Computed properties of PbWN2Se2 (P4mm)

This crystal was modelled from SnWN2Se2 (P4mm; itself made from TaNS by substitution) by replacing Sn by Pb.

Method
Structure relaxed by PBE+D3(BJ) in the program VASP.

Computing times, on virtual CPUs of a shared server
Method | k-points | One run
PBE+D3(BJ) (VASP) | 11×11×5 | 2.6 min on 1 CPU
r2SCAN (VASP) | 11×11×5 | 4.2 min on 1 CPU
One run is the wall time to compute the 6-atom cell from scratch, at fixed geometry with those k-points, plus any analysis of its bands, orbitals and charges, which differs between methods.

A machine-learned potential finds that this structure, once disturbed, distorts and gains at least 214 meV per atom. The density of states is a broadened average over interpolated bands, and can be 20% or more from the value at the Fermi level itself.

Structure
{"space_group": "P4mm (No. 99)", "abc_angstrom": [3.909, 3.909, 7.733], "angles": [90, 90, 90], "sites": [["N", "2c", 0, 0.5, 0.9357], ["Se", "1b", 0.5, 0.5, 0.5558], ["Se", "1a", 0, 0, 0.5595], ["Pb", "1b", 0.5, 0.5, 0.1317], ["W", "1a", 0, 0, 0.8816]]}

Stability
In PBE+D3(BJ) it is unstable against its elements.

Properties
Formation energy (eV/atom): PBE+D3(BJ) gives 0.200
Volume per atom (Å³): PBE+D3(BJ) gives 19.69
Density of states at E_F (states/eV per atom): PBE+D3(BJ) gives 0.33

It has no band gap in PBE+D3(BJ), and the states at the Fermi level are mainly W d and Se p.